Relaxed structures: In2AlAs2Sb

Films of In2AlAs2Sb with (11-20) faces were cut to different thicknesses. Each has the bulk's composition, and bare surfaces. Indices refer to the conventional cell of the ordered crystal (P3m1). The in-plane lattice was held at the bulk's, and all atoms relaxed.

The (11-20) surface of In2AlAs2Sb (P3m1), 4.3 Å film, relaxed in r2SCAN (VASP):
12
Lattice="10.6759 0 0 0 7.4792 0 0 0 15.154" pbc="T T F"
Sb 7.349 6.351 5.988
As 3.687 1.504 6.225
As 0.048 3.938 6.527
In 6.088 1.072 7.223
Al 9.678 6.021 7.253
In 2.509 3.552 7.365
In 2.509 7.291 7.789
Al 9.678 2.281 7.901
In 6.088 4.812 7.931
As 0.048 0.198 8.627
As 3.687 5.244 8.929
Sb 7.349 2.611 9.166

The (11-20) surface of In2AlAs2Sb (P3m1), 4.3 Å film, relaxed in PBEsol (GPAW):
12
Lattice="10.6046 0 0 0 7.4474 0 0 0 15.154" pbc="T T F"
Sb 7.302 6.346 5.995
As 3.662 1.483 6.219
As 0.054 3.923 6.473
In 6.045 1.073 7.245
Al 9.611 5.993 7.275
In 2.488 3.525 7.362
In 2.488 7.248 7.792
Al 9.611 2.27 7.879
In 6.045 4.796 7.909
As 0.054 0.199 8.681
As 3.662 5.207 8.935
Sb 7.302 2.623 9.159

The (11-20) surface of In2AlAs2Sb (P3m1), 6.5 Å film, relaxed in r2SCAN (VASP):
18
Lattice="10.6759 0 0 0 7.4792 0 0 0 17.3079" pbc="T T F"
Sb 7.28 6.122 6.024
As 3.434 1.213 6.244
As 10.611 3.812 6.487
In 6.014 1.044 6.732
In 2.516 3.569 6.924
Al 9.745 6.043 7.038
As 0.018 0.199 8.654
In 2.741 0.212 8.654
Sb 7.321 2.623 8.654
Al 10.014 2.713 8.654
As 3.719 5.195 8.654
In 6.414 5.285 8.654
Al 9.745 6.043 10.27
In 2.516 3.569 10.384
In 6.014 1.044 10.576
As 10.611 3.812 10.821
As 3.434 1.213 11.063
Sb 7.28 6.122 11.284

The (11-20) surface of In2AlAs2Sb (P3m1), 6.5 Å film, relaxed in PBEsol (GPAW):
18
Lattice="10.6046 0 0 0 7.4474 0 0 0 17.3079" pbc="T T F"
Sb 7.217 6.088 6.036
As 3.409 1.199 6.247
As 10.537 3.786 6.464
In 5.974 1.029 6.768
In 2.502 3.547 6.947
Al 9.667 6.013 7.061
As 0.025 0.219 8.654
In 2.728 0.227 8.654
Sb 7.282 2.622 8.654
Al 9.968 2.726 8.654
As 3.7 5.184 8.654
In 6.384 5.278 8.654
Al 9.667 6.013 10.247
In 2.502 3.547 10.361
In 5.974 1.029 10.54
As 10.537 3.786 10.844
As 3.409 1.199 11.061
Sb 7.217 6.088 11.272

The (11-20) surface of In2AlAs2Sb (P3m1), 8.6 Å film, relaxed in r2SCAN (VASP):
24
Lattice="10.6759 0 0 0 7.4792 0 0 0 19.4619" pbc="T T F"
Sb 7.317 6.151 5.904
As 3.456 1.233 6.202
As 10.578 3.791 6.572
In 6.012 0.983 6.809
In 2.461 3.501 7.071
Al 9.684 6.002 7.164
In 6.276 5.153 8.362
In 2.709 0.127 8.5
Al 9.965 2.615 8.647
As 0.012 0.141 8.727
Sb 7.286 2.57 8.713
As 3.637 5.128 8.729
As 3.637 1.388 10.733
As 0.012 3.881 10.734
Sb 7.286 6.31 10.748
Al 9.965 6.355 10.815
In 2.709 3.867 10.962
In 6.276 1.413 11.1
Al 9.684 2.263 12.298
In 2.461 7.241 12.391
In 6.012 4.723 12.653
As 10.578 0.051 12.89
As 3.456 4.973 13.26
Sb 7.317 2.412 13.558

The (11-20) surface of In2AlAs2Sb (P3m1), 8.6 Å film, relaxed in PBEsol (GPAW):
24
Lattice="10.6046 0 0 0 7.4474 0 0 0 19.4619" pbc="T T F"
Sb 7.261 6.13 5.914
As 3.435 1.22 6.21
As 10.5 3.768 6.545
In 5.971 0.968 6.859
In 2.436 3.472 7.102
Al 9.601 5.97 7.202
In 6.239 5.133 8.353
In 2.699 0.13 8.507
Al 9.907 2.618 8.644
As 0.024 0.157 8.743
Sb 7.239 2.565 8.738
As 3.617 5.105 8.738
As 3.617 1.382 10.724
As 0.024 3.88 10.719
Sb 7.239 6.289 10.724
Al 9.907 6.342 10.818
In 2.699 3.853 10.955
In 6.239 1.41 11.108
Al 9.601 2.247 12.26
In 2.436 7.195 12.359
In 5.971 4.692 12.603
As 10.5 0.045 12.917
As 3.435 4.944 13.251
Sb 7.261 2.407 13.548
